Relaxed structures: Ba4Au2AsP

One point defect at a time was put into Ba4Au2AsP: As vacancy; Ba vacancy (next to 1 As, 3 Au and 2 P); Cu interstitial. The perfect cell has 32 atoms. Its lattice was held, and the atoms relaxed.

Ba4Au2AsP (P2/m), relaxed in r2SCAN+D3(BJ)-ATM:
{"group": "P2/m", "cell": {"a": 8.028, "b": 4.74, "c": 8.211, "beta": 109.94}, "sites": [["As", "1e", 0.5, 0.5, 0], ["Au", "1a", 0, 0, 0], ["Au", "1f", 0, 0.5, 0.5], ["Ba", "2m", 0.2754, 0, 0.7546], ["Ba", "2n", 0.2767, 0.5, 0.2625], ["P", "1g", 0.5, 0, 0.5]]}

A neutral As vacancy in Ba4Au2AsP (P2/m), 32-atom cell, spin-polarized, relaxed in r2SCAN:
{"group": "C2/m", "cell": {"a": 18.798, "b": 9.522, "c": 13.382, "beta": 91.06}, "sites": [["As", "2b", 0, 0.5, 0], ["As", "4i", 0.2498, 0.5, 0.4996], ["Au", "2c", 0, 0, 0.5], ["Au", "2d", 0, 0.5, 0.5], ["Au", "4i", 0.245, 0, 0.0029], ["Au", "8j", 0.1241, 0.2461, 0.2466], ["Ba", "4i", 0.008, 0.5, 0.755], ["Ba", "4i", 0.0103, 0, 0.7515], ["Ba", "4i", 0.2406, 0.5, 0.7418], ["Ba", "4i", 0.2414, 0, 0.7439], ["Ba", "8j", 0.1229, 0.2634, 0.9886], ["Ba", "8j", 0.1326, 0.2495, 0.5102], ["P", "8j", 0.1229, 0.2475, 0.7535]]}

A neutral As vacancy in Ba4Au2AsP (P2/m), 32-atom cell, spin-polarized, relaxed in PBEsol:
{"group": "C2/m", "cell": {"a": 18.347, "b": 9.386, "c": 13.128, "beta": 91.89}, "sites": [["As", "2b", 0, 0.5, 0], ["As", "4i", 0.2494, 0.5, 0.4991], ["Au", "2c", 0, 0, 0.5], ["Au", "2d", 0, 0.5, 0.5], ["Au", "4i", 0.245, 0, 0.0026], ["Au", "8j", 0.1242, 0.2462, 0.2469], ["Ba", "4i", 0.0063, 0.5, 0.753], ["Ba", "4i", 0.009, 0, 0.751], ["Ba", "4i", 0.2417, 0.5, 0.7434], ["Ba", "4i", 0.2428, 0, 0.7461], ["Ba", "8j", 0.1242, 0.2632, 0.9898], ["Ba", "8j", 0.1308, 0.2488, 0.5089], ["P", "8j", 0.1227, 0.2477, 0.7534]]}

A neutral As vacancy in Ba4Au2AsP (P2/m), 32-atom cell, spin-polarized, relaxed in r2SCAN+D3(BJ)-ATM:
{"group": "C2/m", "cell": {"a": 18.644, "b": 9.48, "c": 13.298, "beta": 91.37}, "sites": [["As", "2b", 0, 0.5, 0], ["As", "4i", 0.2496, 0.5, 0.4996], ["Au", "2c", 0, 0, 0.5], ["Au", "2d", 0, 0.5, 0.5], ["Au", "4i", 0.246, 0, 0.0024], ["Au", "8j", 0.1242, 0.2463, 0.2471], ["Ba", "4i", 0.0076, 0.5, 0.7545], ["Ba", "4i", 0.0098, 0, 0.7525], ["Ba", "4i", 0.2408, 0.5, 0.7425], ["Ba", "4i", 0.242, 0, 0.7443], ["Ba", "8j", 0.1224, 0.2612, 0.9891], ["Ba", "8j", 0.1321, 0.2492, 0.5099], ["P", "8j", 0.1229, 0.2475, 0.7533]]}

A neutral Cu interstitial in Ba4Au2AsP (P2/m), 32-atom cell, spin-polarized, relaxed in r2SCAN:
33
Lattice="0 -9.5217 0 5.3575 -4.7608 7.7227 -10.8515 0 7.8304" pbc="T T T"
Au -1.326 -7.045 3.814
Au -1.326 -2.332 3.814
P 2.501 -9.45 3.934
P -5.434 -9.45 4.296
Ba 3.727 -11.809 5.746
Ba 3.727 -7.09 5.746
Ba -4.118 -6.898 5.709
Ba -4.118 -2.479 5.709
Ba 0.174 -4.689 5.818
Ba -0.005 -9.45 5.943
Ba -7.869 -4.689 5.948
Cu -5.615 -9.45 6.71
As -6.634 -7.268 7.749
As -6.634 -2.109 7.749
Au 5.187 -14.21 7.827
As 1.195 -11.861 7.808
Au -3.076 -9.45 7.783
As 1.195 -7.038 7.808
Au -10.813 -4.689 7.802
Au -2.666 -4.689 7.866
Ba 2.422 -9.45 9.608
Ba 2.34 -14.21 9.748
Ba -5.622 -4.689 9.677
Ba -9.308 -7.089 9.829
Ba -9.308 -2.289 9.829
Ba -1.3 -11.818 9.894
Ba -1.3 -7.081 9.894
Ba -5.723 -9.45 9.966
P -0.109 -9.45 11.609
P -8.131 -4.689 11.629
Au -4.198 -11.8 11.745
Au -4.198 -7.099 11.745
Ba -2.98 -14.21 13.624

A neutral Cu interstitial in Ba4Au2AsP (P2/m), 32-atom cell, spin-polarized, relaxed in PBEsol:
33
Lattice="0 -9.3862 0 5.1737 -4.6931 7.5755 -10.5905 0 7.7583" pbc="T T T"
Au -1.296 -6.953 3.728
Au -1.296 -2.291 3.728
P 2.366 -9.315 3.856
P -5.306 -9.315 4.269
Ba 3.606 -11.632 5.648
Ba 3.606 -6.998 5.648
Ba -3.977 -6.798 5.645
Ba -3.977 -2.446 5.645
Ba 0.119 -4.622 5.671
Ba -0.107 -9.315 5.835
Ba -7.689 -4.622 5.892
Cu -5.468 -9.315 6.654
Au 4.972 -14.008 7.682
As 1.09 -11.695 7.666
Au -3.019 -9.315 7.714
As -6.452 -7.17 7.666
As 1.09 -6.936 7.666
Au -2.577 -4.622 7.747
As -6.452 -2.074 7.666
Ba 2.334 -9.315 9.44
Ba 2.228 -14.008 9.593
Ba -5.449 -4.622 9.56
Ba -1.357 -11.647 9.749
Ba -9.118 -6.98 9.684
Ba -1.357 -6.983 9.749
Ba -9.118 -2.264 9.684
Ba -5.6 -9.315 9.876
P -0.15 -9.315 11.426
P -7.937 -4.622 11.472
Au -4.148 -11.629 11.607
Au -4.148 -7.001 11.607
Ba -3.003 -14.008 13.439
Au -5.38 -9.315 15.291

A neutral Cu interstitial in Ba4Au2AsP (P2/m), 32-atom cell, spin-polarized, relaxed in r2SCAN+D3(BJ)-ATM:
33
Lattice="0 -9.4796 0 5.2928 -4.7398 7.674 -10.763 0 7.8104" pbc="T T T"
Au -1.315 -7.018 3.791
Au -1.315 -2.318 3.791
P 2.453 -9.408 3.906
P -5.389 -9.408 4.284
Ba 3.684 -11.754 5.711
Ba 3.684 -7.061 5.711
Ba -4.071 -6.866 5.692
Ba -4.071 -2.47 5.692
Ba 0.154 -4.668 5.776
Ba -0.039 -9.408 5.913
Ba -7.81 -4.668 5.933
Cu -5.566 -9.408 6.693
As -6.58 -7.234 7.723
As -6.58 -2.102 7.723
Au 5.113 -14.148 7.777
As 1.162 -11.809 7.764
Au -3.05 -9.408 7.766
As 1.162 -7.007 7.764
Au -2.643 -4.668 7.834
Ba 2.392 -9.408 9.556
Ba -5.571 -4.668 9.638
Ba 2.301 -14.148 9.699
Ba -1.317 -11.766 9.848
Ba -9.246 -7.055 9.782
Ba -1.317 -7.049 9.848
Ba -9.246 -2.281 9.782
Ba -5.685 -9.408 9.937
P -0.124 -9.408 11.553
P -8.071 -4.668 11.581
Au -4.18 -11.746 11.696
Au -4.18 -7.07 11.696
Ba -2.991 -14.148 13.561
Au -5.435 -9.408 15.45
